Relaxed structures: ZrTaC2

Films of ZrTaC2 were cut with (001), (100) or (101) faces. Each has the bulk's composition, and bare surfaces. Indices refer to the conventional cell of the ordered crystal (P4/nmm). On the cubic axes of the simpler crystal in which Zr and Ta aren't told apart, (001) is of the type {100}, (100) is of the type {110} and (101) is of the type {221}. The in-plane lattice was held at the bulk's, and all atoms relaxed.

ZrTaC2 (P4/nmm), relaxed in r2SCAN:
{"group": "P4/nmm", "origin": 2, "cell": {"a": 3.24, "c": 9.154}, "sites": [["C", "2c", 0.25, 0.25, 0.3646], ["C", "2c", 0.25, 0.25, 0.8815], ["Ta", "2c", 0.25, 0.25, 0.1262], ["Zr", "2c", 0.25, 0.25, 0.6268]]}

ZrTaC2 (P4/nmm), relaxed in r2SCAN+SOC:
{"group": "P4/nmm", "origin": 2, "cell": {"a": 3.239, "c": 9.151}, "sites": [["C", "2c", 0.25, 0.25, 0.3646], ["C", "2c", 0.25, 0.25, 0.8815], ["Ta", "2c", 0.25, 0.25, 0.1261], ["Zr", "2c", 0.25, 0.25, 0.6268]]}

The (001) surface of ZrTaC2 (P4/nmm), 9.1 Å film, relaxed in r2SCAN:
8
Lattice="3.2397 0 0 0 3.2397 0 0 0 19.7906" pbc="T T F"
C 1.62 0 6.54
Zr 0 1.62 6.577
Ta 1.62 0 8.793
C 0 1.62 8.784
C 1.62 0 11.007
Ta 0 1.62 10.997
Zr 1.62 0 13.213
C 0 1.62 13.25

The (001) surface of ZrTaC2 (P4/nmm), 9.1 Å film, relaxed in PBEsol:
8
Lattice="3.2165 0 0 0 3.2165 0 0 0 19.7906" pbc="T T F"
C 1.608 0 6.552
Zr 0 1.608 6.597
Ta 1.608 0 8.798
C 0 1.608 8.788
C 1.608 0 11.002
Ta 0 1.608 10.993
Zr 1.608 0 13.193
C 0 1.608 13.239

The (001) surface of ZrTaC2 (P4/nmm), 9.1 Å film, relaxed in r2SCAN+SOC:
8
Lattice="3.2392 0 0 0 3.2392 0 0 0 19.7906" pbc="T T F"
C 1.62 0 6.541
Zr 0 1.62 6.578
Ta 1.62 0 8.795
C 0 1.62 8.784
C 1.62 0 11.006
Ta 0 1.62 10.996
Zr 1.62 0 13.212
C 0 1.62 13.25

The (100) surface of ZrTaC2 (P4/nmm), 9.6 Å film, relaxed in r2SCAN:
24
Lattice="3.2397 0 0 0 9.1537 0 0 0 21.0413" pbc="T T F"
C 1.62 5.968 6.439
Zr 1.62 3.326 6.485
C 1.62 1.086 6.614
Ta 1.62 8.011 6.759
Ta 0 1.128 8.033
C 0 3.37 7.956
Zr 0 5.714 8.007
C 0 8.042 8.141
C 1.62 1.098 9.727
Zr 1.62 3.405 9.714
C 1.62 5.787 9.715
Ta 1.62 8.018 9.724
Ta 0 1.136 11.317
C 0 3.367 11.326
Zr 0 5.749 11.327
C 0 8.056 11.314
C 1.62 1.112 12.901
Zr 1.62 3.44 13.034
Ta 1.62 8.026 13.008
C 1.62 5.784 13.085
Ta 0 1.142 14.282
C 0 8.068 14.427
C 0 3.186 14.602
Zr 0 5.828 14.556

The (100) surface of ZrTaC2 (P4/nmm), 9.6 Å film, relaxed in PBEsol:
24
Lattice="3.2165 0 0 0 9.0936 0 0 0 21.0413" pbc="T T F"
Zr 1.608 3.315 6.515
C 1.608 5.907 6.458
C 1.608 1.075 6.628
Ta 1.608 7.968 6.776
C 0 3.352 7.987
Zr 0 5.676 8.034
Ta 0 1.123 8.073
C 0 7.986 8.157
C 1.608 1.095 9.727
Zr 1.608 3.387 9.713
C 1.608 5.744 9.713
Ta 1.608 7.961 9.731
Ta 0 1.133 11.31
C 0 3.35 11.328
Zr 0 5.706 11.328
C 0 7.998 11.314
C 1.608 1.108 12.884
Zr 1.608 3.418 13.007
Ta 1.608 7.971 12.968
C 1.608 5.742 13.054
Ta 0 1.126 14.265
C 0 8.019 14.413
Zr 0 5.779 14.526
C 0 3.186 14.584

The (100) surface of ZrTaC2 (P4/nmm), 9.6 Å film, relaxed in r2SCAN+SOC:
24
Lattice="3.2392 0 0 0 9.1507 0 0 0 21.0413" pbc="T T F"
C 1.62 5.967 6.441
Zr 1.62 3.324 6.486
C 1.62 1.082 6.614
Ta 1.62 8.009 6.763
Ta 0 1.126 8.035
C 0 3.368 7.956
Zr 0 5.713 8.007
C 0 8.04 8.143
C 1.62 1.097 9.726
Zr 1.62 3.403 9.715
C 1.62 5.785 9.716
Ta 1.62 8.016 9.727
Ta 0 1.135 11.315
C 0 3.365 11.325
Zr 0 5.748 11.326
C 0 8.054 11.315
C 1.62 1.111 12.898
Zr 1.62 3.438 13.034
Ta 1.62 8.025 13.006
C 1.62 5.783 13.085
Ta 0 1.141 14.278
C 0 8.069 14.427
C 0 3.184 14.6
Zr 0 5.827 14.555

The (101) surface of ZrTaC2 (P4/nmm), 9.1 Å film, relaxed in r2SCAN:
24
Lattice="9.7101 0 0 0 3.2397 0 0 0 21.349" pbc="T T F"
Zr 2.894 0 6.542
C 7.714 1.62 6.719
C 4.88 0 7.284
Ta 9.566 1.62 7.432
Ta 6.985 0 7.842
C 2.166 1.62 7.781
C 9.116 0 8.778
Zr 4.408 1.62 8.766
Zr 1.626 0 9.536
C 6.523 1.62 9.554
Ta 8.6 1.62 10.253
C 3.832 0 10.354
C 1.019 1.62 10.995
Ta 5.962 0 11.096
C 8.039 0 11.795
Zr 3.225 1.62 11.813
Zr 0.443 0 12.583
C 5.445 1.62 12.571
Ta 7.576 1.62 13.507
C 2.686 0 13.568
Ta 4.995 0 13.917
C 9.681 1.62 14.065
C 6.847 0 14.63
Zr 1.957 1.62 14.807

The (101) surface of ZrTaC2 (P4/nmm), 9.1 Å film, relaxed in PBEsol:
24
Lattice="9.6457 0 0 0 3.2165 0 0 0 21.349" pbc="T T F"
Zr 2.87 0 6.56
C 7.666 1.608 6.745
C 4.852 0 7.29
Ta 9.516 1.608 7.467
C 2.148 1.608 7.808
Ta 6.942 0 7.908
C 9.062 0 8.805
Zr 4.363 1.608 8.773
Zr 1.618 0 9.544
C 6.476 1.608 9.551
C 3.805 0 10.34
Ta 8.549 1.608 10.273
C 1.014 1.608 11.009
Ta 5.916 0 11.076
C 7.989 0 11.798
Zr 3.201 1.608 11.805
C 5.403 1.608 12.544
Zr 0.456 0 12.575
Ta 7.523 1.608 13.441
C 2.671 0 13.541
Ta 4.949 0 13.882
C 9.613 1.608 14.059
C 6.799 0 14.604
Zr 1.949 1.608 14.789

The (101) surface of ZrTaC2 (P4/nmm), 9.1 Å film, relaxed in r2SCAN+SOC:
24
Lattice="9.7071 0 0 0 3.2392 0 0 0 21.349" pbc="T T F"
Zr 2.893 0 6.542
C 7.713 1.62 6.72
C 4.879 0 7.284
Ta 9.564 1.62 7.435
Ta 6.985 0 7.842
C 2.164 1.62 7.782
C 9.114 0 8.779
Zr 4.407 1.62 8.765
Zr 1.625 0 9.536
C 6.521 1.62 9.554
Ta 8.596 1.62 10.253
C 3.831 0 10.353
C 1.018 1.62 10.995
Ta 5.96 0 11.096
C 8.035 0 11.795
Zr 3.225 1.62 11.813
Zr 0.442 0 12.584
C 5.443 1.62 12.57
Ta 7.572 1.62 13.507
C 2.686 0 13.567
Ta 4.992 0 13.914
C 9.678 1.62 14.065
C 6.844 0 14.629
Zr 1.956 1.62 14.807
